Relaxed structures: Sb4SeTe5

The amount of Si in Sb4SeTe5 was varied, by putting it in place of one Sb atom (site 3 of 4) in cells of 20 and 10 atoms. In each cell the atoms and the lattice relaxed.

Sb4SeTe5 (Cm), relaxed in r2SCAN (VASP):
{"group": "Cm", "cell": {"a": 21.274, "b": 4.261, "c": 7.38, "beta": 96.85}, "sites": [["Sb", "2a", 0.0932, 0.5, 0.2045], ["Sb", "2a", 0.0997, 0, 0.6912], ["Sb", "2a", 0.403, 0, 0.8017], ["Sb", "2a", 0.4092, 0.5, 0.3009], ["Se", "2a", 0.1643, 0, 0.3911], ["Te", "2a", 0.0011, 0.5, 0.502], ["Te", "2a", 0.0024, 0, 0.0009], ["Te", "2a", 0.1776, 0.5, 0.8932], ["Te", "2a", 0.3242, 0.5, 0.6043], ["Te", "2a", 0.3254, 0, 0.1103]]}

Si substituting for Sb (site 3 of 4) in Sb4SeTe5 (Cm), 12.5% Si, relaxed in r2SCAN (VASP):
20
Lattice="-0.0076 1.7653 8.2392 7.2679 0.8559 4.1186 -1.2507 9.9115 -4.2767" pbc="T T T"
Te -0.175 6.77 -1.45
Te 5.982 10.762 -0.118
Sb 1.158 8.915 0.268
Te 3.644 7.2 0.729
Sb 1.325 2.505 1.613
Te 2.463 11.183 1.912
Te 3.644 0.508 2.043
Si 4.786 8.933 2.396
Te -0.025 7.627 2.68
Se 2.436 4.309 3.327
Sb 4.77 2.996 3.635
Te 5.974 11.62 3.918
Sb 1.153 9.8 4.349
Te 3.635 8.032 4.617
Te 6.03 5.083 5.366
Sb 1.201 2.942 5.827
Sb 4.841 10.159 6.445
Se 2.434 5.228 7.548
Sb 4.762 3.89 7.801
Te 6.082 5.866 9.506

Si substituting for Sb (site 3 of 4) in Sb4SeTe5 (Cm), 12.5% Si, relaxed in PBEsol (VASP):
20
Lattice="-0.0164 1.7286 8.1254 7.1768 0.8488 4.0516 -1.2164 9.4436 -4.1601" pbc="T T T"
Te -0.155 6.338 -1.382
Te 5.9 10.301 -0.038
Sb 1.163 8.431 0.315
Te 3.62 6.757 0.786
Sb 1.255 2.415 1.602
Te 2.481 10.704 1.935
Si 4.754 8.644 2.371
Te 0.013 7.114 2.712
Se 2.373 4.282 3.332
Sb 4.717 2.912 3.614
Te 5.889 11.117 3.874
Sb 1.154 9.316 4.354
Te 3.602 7.57 4.577
Te 5.974 5.02 5.29
Sb 1.2 3.005 5.726
Sb 4.78 9.635 6.406
Se 2.365 5.152 7.387
Sb 4.704 3.77 7.686
Te 6.012 5.808 9.368
Te 3.598 2.211 10.144

Si substituting for Sb (site 3 of 4) in Sb4SeTe5 (Cm), 25% Si, relaxed in r2SCAN (VASP):
10
Lattice="0 0.8639 4.0321 -7.2324 0.0511 -0.0109 1.2854 -10.7949 0.2043" pbc="T T T"
Te -0.091 -0.089 0.019
Sb -4.867 -1.791 0.384
Te -2.309 -3.476 0.745
Te 0.118 -6.582 1.41
Sb -4.69 -8.569 1.836
Te -2.262 -10.319 2.211
Si -1.138 -1.727 2.479
Te -6.155 -3.098 2.772
Se -3.528 -6.484 3.498
Sb -1.198 -7.722 3.763

Si substituting for Sb (site 3 of 4) in Sb4SeTe5 (Cm), 25% Si, relaxed in PBEsol (VASP):
10
Lattice="0 0.8555 3.9927 -7.1393 0.0037 -0.0008 1.2018 -10.2645 0.1113" pbc="T T T"
Te -0.115 -0.09 0.019
Sb -4.78 -1.861 0.399
Te -2.251 -3.435 0.736
Te 0.057 -6.136 1.315
Sb -4.711 -8.044 1.723
Te -3.463 0.408 2.001
Si -1.151 -1.564 2.423
Te -6.094 -3.109 2.754
Se -3.574 -6.005 3.375
Sb -1.238 -7.357 3.664
